Relaxed structures: CaPbTi2O6

One point defect at a time was put into CaPbTi2O6: O vacancy (site 1 of 4); O vacancy (site 3 of 4); Ti vacancy. The perfect cell has 30 atoms. Its lattice was held, and the atoms relaxed.

CaPbTi2O6 (Amm2), relaxed in HSE06:
{"group": "Amm2", "cell": {"a": 3.725, "b": 7.521, "c": 9.192}, "sites": [["Ca", "2a", 0, 0, 0.9946], ["O", "2b", 0.5, 0, 0.3595], ["O", "2b", 0.5, 0, 0.8152], ["O", "4d", 0, 0.246, 0.3432], ["O", "4e", 0.5, 0.2046, 0.0967], ["Pb", "2a", 0, 0, 0.5143], ["Ti", "4e", 0.5, 0.2457, 0.2825]]}

CaPbTi2O6 (Amm2), relaxed in r2SCAN:
{"group": "Amm2", "cell": {"a": 3.752, "b": 7.554, "c": 8.992}, "sites": [["Ca", "2a", 0, 0, 0.9971], ["O", "2b", 0.5, 0, 0.3612], ["O", "2b", 0.5, 0, 0.813], ["O", "4d", 0, 0.246, 0.3423], ["O", "4e", 0.5, 0.204, 0.0921], ["Pb", "2a", 0, 0, 0.5201], ["Ti", "4e", 0.5, 0.2453, 0.2841]]}

CaPbTi2O6 (Amm2), relaxed in r2SCAN+rVV10:
{"group": "Amm2", "cell": {"a": 3.776, "b": 7.562, "c": 8.691}, "sites": [["Ca", "2a", 0, 0, 0.0015], ["O", "2b", 0.5, 0, 0.3624], ["O", "2b", 0.5, 0, 0.8103], ["O", "4d", 0, 0.2459, 0.34], ["O", "4e", 0.5, 0.2045, 0.0871], ["Pb", "2a", 0, 0, 0.5267], ["Ti", "4e", 0.5, 0.2452, 0.2867]]}

A neutral O vacancy (site 1 of 4) in CaPbTi2O6 (Amm2), 30-atom cell, relaxed in HSE06:
{"group": "C2", "cell": {"a": 10.586, "b": 9.192, "c": 8.393, "beta": 108.93}, "sites": [["Ca", "2b", 0, 0.676, 0.5], ["Ca", "4c", 0.1696, 0.1669, 0.1688], ["O", "2a", 0, 0.8021, 0], ["O", "4c", 0.0666, 0.0681, 0.866], ["O", "4c", 0.0829, 0.3258, 0.3246], ["O", "4c", 0.086, 0.8238, 0.33], ["O", "4c", 0.0993, 0.577, 0.8012], ["O", "4c", 0.1628, 0.3069, 0.6588], ["O", "4c", 0.1643, 0.8527, 0.6659], ["O", "4c", 0.2352, 0.5697, 0.5302], ["O", "4c", 0.2459, 0.3273, 0.9979], ["Pb", "2b", 0, 0.1492, 0.5], ["Pb", "4c", 0.162, 0.6424, 0.1648], ["Ti", "4c", 0.0817, 0.8825, 0.8371], ["Ti", "4c", 0.0887, 0.3891, 0.8228], ["Ti", "4c", 0.2482, 0.3834, 0.5015]]}

A neutral O vacancy (site 1 of 4) in CaPbTi2O6 (Amm2), 30-atom cell, relaxed in PBEsol:
{"group": "C2", "cell": {"a": 10.65, "b": 8.773, "c": 8.431, "beta": 108.67}, "sites": [["Ca", "2b", 0, 0.6748, 0.5], ["Ca", "4c", 0.1721, 0.1611, 0.1705], ["O", "2a", 0, 0.8034, 0], ["O", "4c", 0.0665, 0.0818, 0.868], ["O", "4c", 0.0846, 0.3274, 0.3226], ["O", "4c", 0.0853, 0.8286, 0.3297], ["O", "4c", 0.0985, 0.5813, 0.7992], ["O", "4c", 0.1631, 0.8606, 0.6652], ["O", "4c", 0.1634, 0.3019, 0.6596], ["O", "4c", 0.2329, 0.5781, 0.5313], ["O", "4c", 0.2452, 0.3317, 0.0013], ["Pb", "2b", 0, 0.1335, 0.5], ["Pb", "4c", 0.1563, 0.6254, 0.162], ["Ti", "4c", 0.0813, 0.8839, 0.8384], ["Ti", "4c", 0.0901, 0.3814, 0.8197], ["Ti", "4c", 0.2482, 0.3802, 0.5021]]}

A neutral O vacancy (site 1 of 4) in CaPbTi2O6 (Amm2), 30-atom cell, relaxed in r2SCAN:
{"group": "C2", "cell": {"a": 10.648, "b": 8.992, "c": 8.434, "beta": 108.78}, "sites": [["Ca", "2b", 0, 0.6744, 0.5], ["Ca", "4c", 0.1707, 0.1635, 0.1694], ["O", "2a", 0, 0.8024, 0], ["O", "4c", 0.0665, 0.0749, 0.8669], ["O", "4c", 0.0837, 0.3263, 0.3242], ["O", "4c", 0.086, 0.8255, 0.3295], ["O", "4c", 0.0987, 0.5801, 0.8007], ["O", "4c", 0.1629, 0.3039, 0.6591], ["O", "4c", 0.1636, 0.8563, 0.6654], ["O", "4c", 0.2339, 0.5743, 0.5309], ["O", "4c", 0.2461, 0.329, 0.9991], ["Pb", "2b", 0, 0.1417, 0.5], ["Pb", "4c", 0.1603, 0.6358, 0.1641], ["Ti", "4c", 0.0815, 0.8828, 0.8376], ["Ti", "4c", 0.089, 0.3859, 0.8219], ["Ti", "4c", 0.2479, 0.3817, 0.5017]]}

A neutral O vacancy (site 1 of 4) in CaPbTi2O6 (Amm2), 30-atom cell, relaxed in r2SCAN+rVV10:
{"group": "C2", "cell": {"a": 10.688, "b": 8.691, "c": 8.452, "beta": 108.5}, "sites": [["Ca", "2b", 0, 0.6715, 0.5], ["Ca", "4c", 0.1724, 0.1583, 0.1704], ["O", "2a", 0, 0.804, 0], ["O", "4c", 0.0675, 0.084, 0.8679], ["O", "4c", 0.0847, 0.3265, 0.3247], ["O", "4c", 0.0856, 0.8312, 0.329], ["O", "4c", 0.0966, 0.5817, 0.8011], ["O", "4c", 0.1632, 0.8602, 0.6653], ["O", "4c", 0.1634, 0.3016, 0.6601], ["O", "4c", 0.2312, 0.5792, 0.5296], ["O", "4c", 0.2469, 0.3327, 0.0009], ["Pb", "2b", 0, 0.1341, 0.5], ["Pb", "4c", 0.1569, 0.6266, 0.1624], ["Ti", "4c", 0.0815, 0.8839, 0.8378], ["Ti", "4c", 0.0887, 0.3796, 0.823], ["Ti", "4c", 0.2475, 0.379, 0.5024]]}

A neutral O vacancy (site 3 of 4) in CaPbTi2O6 (Amm2), 30-atom cell, relaxed in HSE06:
29
Lattice="3.7246 -3.7606 4.5962 -3.7246 3.7606 4.5962 -3.7246 -7.5212 0" pbc="T T T"
O -1.806 -1.545 0.884
Ti -1.792 -9.373 2.562
Ti -1.86 -5.663 2.612
Ti -5.57 -5.649 2.607
Ti -1.932 -1.838 2.597
O -1.733 -3.702 2.92
O -3.7 -5.618 3.09
O -0.001 -5.694 3.217
O -3.73 -1.869 3.157
O -1.847 -7.538 3.251
O -1.89 0.011 3.253
Ca -3.728 -3.776 4.572
Ca 0 -3.803 4.611
Pb 0.002 -0.349 4.601
Pb -0.012 -7.524 4.734
Pb -3.727 0.062 4.758
O -5.693 -5.275 5.466
O -1.812 -5.26 5.488
O -5.549 -2.187 5.5
O -1.918 -2.221 5.512
O 1.877 -2.208 5.49
Ti -1.856 -5.607 7.183
Ti -1.882 -1.902 7.22
O -1.853 -7.508 7.523
O -1.998 0.054 7.522
O -3.711 -5.614 7.746
O -0.024 -1.86 7.73
O -1.855 -3.757 7.908
Ca -3.718 -7.509 9.171

A neutral O vacancy (site 3 of 4) in CaPbTi2O6 (Amm2), 30-atom cell, relaxed in PBEsol:
29
Lattice="3.7568 -3.7737 4.3863 -3.7568 3.7737 4.3863 -3.7568 -7.5474 0" pbc="T T T"
Ca -3.744 -7.538 0.009
O -1.779 -1.547 0.786
Ti -1.81 -9.409 2.483
Ti -1.871 -5.688 2.541
Ti -1.942 -1.844 2.517
Ti -1.867 1.872 2.513
O -1.72 -3.721 2.745
O -3.737 -5.629 2.944
O -3.763 -1.888 2.969
O -1.864 -7.563 3.134
O 0.007 -5.721 3.075
O -1.906 0.016 3.121
Ca -3.776 -3.777 4.396
Ca 0.004 -3.818 4.444
Pb 0 -0.318 4.49
Pb -0.001 -7.568 4.621
Pb -3.769 0.069 4.648
O -1.855 -5.279 5.147
O -5.755 -5.299 5.155
O -5.59 -2.2 5.194
O -1.943 -2.221 5.166
O 1.893 -2.212 5.156
Ti -1.878 -5.623 6.867
Ti -1.9 -1.915 6.905
O -1.869 -7.532 7.146
O -2.037 0.046 7.142
O -0.026 -1.856 7.333
O -3.745 -5.639 7.39
O -1.866 -3.775 7.549

A neutral O vacancy (site 3 of 4) in CaPbTi2O6 (Amm2), 30-atom cell, relaxed in r2SCAN:
29
Lattice="3.7519 -3.777 4.4962 -3.7519 3.777 4.4962 -3.7519 -7.554 0" pbc="T T T"
O -1.8 -1.546 0.831
Ti -1.807 -9.414 2.522
Ti -5.614 -5.677 2.565
Ti -1.871 -5.69 2.578
Ti -1.941 -1.847 2.559
O -1.734 -3.722 2.839
O -3.73 -5.644 3.023
O 0.003 -5.723 3.146
O -3.759 -1.88 3.071
O -1.859 -7.568 3.201
O -1.907 0.014 3.196
Ca -3.763 -3.788 4.496
Ca 0.004 -3.821 4.542
Pb 0.002 -0.332 4.548
Pb -0.006 -7.564 4.682
Pb -3.76 0.059 4.703
O -5.74 -5.296 5.308
O -1.839 -5.284 5.319
O -5.588 -2.202 5.348
O -1.933 -2.231 5.34
O 1.891 -2.22 5.327
Ti -1.873 -5.631 7.033
Ti -1.896 -1.913 7.07
O -1.867 -7.54 7.341
O -2.021 0.052 7.341
O -0.026 -1.865 7.54
O -3.739 -5.636 7.576
O -1.866 -3.775 7.741
Ca -3.745 -7.54 8.988

A neutral O vacancy (site 3 of 4) in CaPbTi2O6 (Amm2), 30-atom cell, relaxed in r2SCAN+rVV10:
29
Lattice="3.7764 -3.7809 4.3454 -3.7764 3.7809 4.3454 -3.7764 -7.5619 0" pbc="T T T"
Ca -3.766 -7.548 0.028
Ti -1.826 -9.428 2.47
Ti -1.88 -5.697 2.526
Ti -1.945 -1.852 2.507
Ti -1.879 1.876 2.496
O -1.735 -3.732 2.72
O -3.759 -5.651 2.909
O -3.784 -1.885 2.931
O 0.01 -5.733 3.031
O -1.866 -7.572 3.112
O -1.924 0.019 3.097
Ca -3.799 -3.788 4.383
Ca 0.01 -3.826 4.437
Pb 0.001 -0.296 4.447
Pb 0.004 -7.58 4.582
Pb -3.793 0.057 4.603
O -5.78 -5.312 5.097
O -1.869 -5.299 5.085
O 1.988 -5.335 5.117
O -5.622 -2.201 5.134
O -1.951 -2.219 5.101
O 1.903 -2.213 5.096
Ti -1.89 -5.64 6.808
Ti -1.908 -1.917 6.843
O -1.88 -7.548 7.073
O -2.04 0.044 7.073
O -0.026 -1.866 7.249
O -3.765 -5.64 7.311
O -1.875 -3.781 7.475

A neutral Ti vacancy in CaPbTi2O6 (Amm2), 30-atom cell, relaxed in HSE06:
29
Lattice="3.7246 -3.7606 4.5962 -3.7246 3.7606 4.5962 -3.7246 -7.5212 0" pbc="T T T"
O -1.362 -1.358 0.876
O -1.99 -6.428 1.281
O -1.418 -3.808 1.953
Ti -1.716 -1.96 2.541
Ti -5.402 -5.507 2.737
O -3.493 -1.886 2.687
Ti -1.896 -5.601 2.791
O -3.659 -5.128 3.261
O 0.004 -5.609 3.422
O -1.716 -0.007 3.436
O -0.312 -2.265 3.761
O -2.228 -7.247 3.946
O -2.426 2.179 4.602
Pb -0.124 -7.61 4.894
Pb -0.115 -0.556 4.927
Pb -3.566 0.465 4.983
Ca 0.247 -3.902 5.222
O -1.774 -5.07 5.538
Ca -4.129 -4.378 5.526
O -1.5 -9.738 5.618
O -2.686 -2.63 5.597
O -1.981 -0.146 6.282
O -0.117 -1.808 6.675
Ti -2.098 -2.013 7.023
O -2.026 -7.383 7.202
Ti -1.704 -5.529 7.186
O -3.482 -5.216 7.679
O -1.354 -3.618 8.124
Ca -3.707 -7.22 9.029

A neutral Ti vacancy in CaPbTi2O6 (Amm2), 30-atom cell, relaxed in PBEsol:
29
Lattice="3.7568 -3.7737 4.3863 -3.7568 3.7737 4.3863 -3.7568 -7.5474 0" pbc="T T T"
O -1.437 -1.355 0.817
O -2.039 -6.31 1.094
O -1.424 -3.782 2.018
O -3.604 -1.92 2.505
Ti -1.779 -1.902 2.5
Ti -5.495 -5.644 2.64
Ti -1.938 -5.641 2.723
O -3.763 -5.151 3.1
O 0.021 -5.715 3.238
O -1.808 -0.009 3.362
O -0.215 -2.134 3.55
O -2.17 -7.29 3.665
O -2.438 2.229 4.506
Pb -0.009 -7.688 4.73
Ca 0.26 -3.914 4.859
Pb 0.056 -0.524 4.879
Pb -3.533 0.43 4.897
O -1.828 -5.004 5.123
Ca -4.185 -4.22 5.239
O -2.632 -2.493 5.182
O 2.2 -2.303 5.297
O -1.843 -0.155 6.292
O -0.074 -2.005 6.502
O -2.182 -7.447 6.67
Ti -2.059 -2.082 6.738
Ti -1.758 -5.538 6.773
O -3.539 -5.233 7.236
O -1.442 -3.726 7.827
Ca -3.82 -7.291 8.501

A neutral Ti vacancy in CaPbTi2O6 (Amm2), 30-atom cell, relaxed in r2SCAN:
29
Lattice="3.7519 -3.777 4.4962 -3.7519 3.777 4.4962 -3.7519 -7.554 0" pbc="T T T"
O -1.418 -1.348 0.861
O -2.032 -6.355 1.164
O -1.405 -3.787 2.023
Ti -1.753 -1.904 2.546
O -3.573 -1.931 2.605
Ti -5.471 -5.642 2.692
Ti -1.928 -5.634 2.758
O -3.741 -5.148 3.176
O 0.021 -5.686 3.334
O -1.794 0.002 3.407
O -0.247 -2.156 3.677
O -2.183 -7.278 3.781
O -2.443 2.223 4.567
Pb -0.021 -7.667 4.81
Ca 0.251 -3.92 5.022
Pb 0.061 -0.54 4.986
Pb -3.542 0.437 4.96
O -1.812 -5.034 5.325
Ca -4.182 -4.294 5.384
O -2.676 -2.545 5.377
O 2.202 -2.266 5.445
O -1.871 -0.148 6.33
O -0.093 -1.985 6.623
O -2.185 -7.454 6.852
Ti -2.076 -2.066 6.887
Ti -1.74 -5.561 6.97
O -3.522 -5.234 7.456
O -1.425 -3.706 8.018
Ca -3.804 -7.279 8.741

A neutral Ti vacancy in CaPbTi2O6 (Amm2), 30-atom cell, relaxed in r2SCAN+rVV10:
29
Lattice="3.7764 -3.7809 4.3454 -3.7764 3.7809 4.3454 -3.7764 -7.5619 0" pbc="T T T"
O -1.5 -1.383 0.829
O -2.053 -6.275 1.036
O -1.404 -3.784 2.077
Ti -1.827 -1.892 2.54
Ti -5.535 -5.684 2.624
O -3.649 -1.992 2.561
Ti -1.955 -5.653 2.687
O 0.024 -5.8 3.136
O -3.798 -5.198 3.086
O -1.852 -0.004 3.368
O -0.178 -2.061 3.482
O -2.17 -7.316 3.604
O -2.47 2.243 4.504
Pb -0.005 -7.707 4.67
Ca 0.253 -3.903 4.715
Pb 0.083 -0.492 4.842
Pb -3.576 0.476 4.913
O -1.794 -5.036 5.062
O -2.53 -2.508 5.063
Ca -4.2 -4.174 5.172
O 2.199 -2.31 5.24
O -1.885 -0.159 6.288
O -0.066 -1.992 6.438
O -2.21 -7.469 6.599
Ti -1.761 -5.548 6.724
Ti -2.04 -2.099 6.652
O -3.557 -5.245 7.146
O -1.428 -3.733 7.768
Ca -3.874 -7.315 8.399
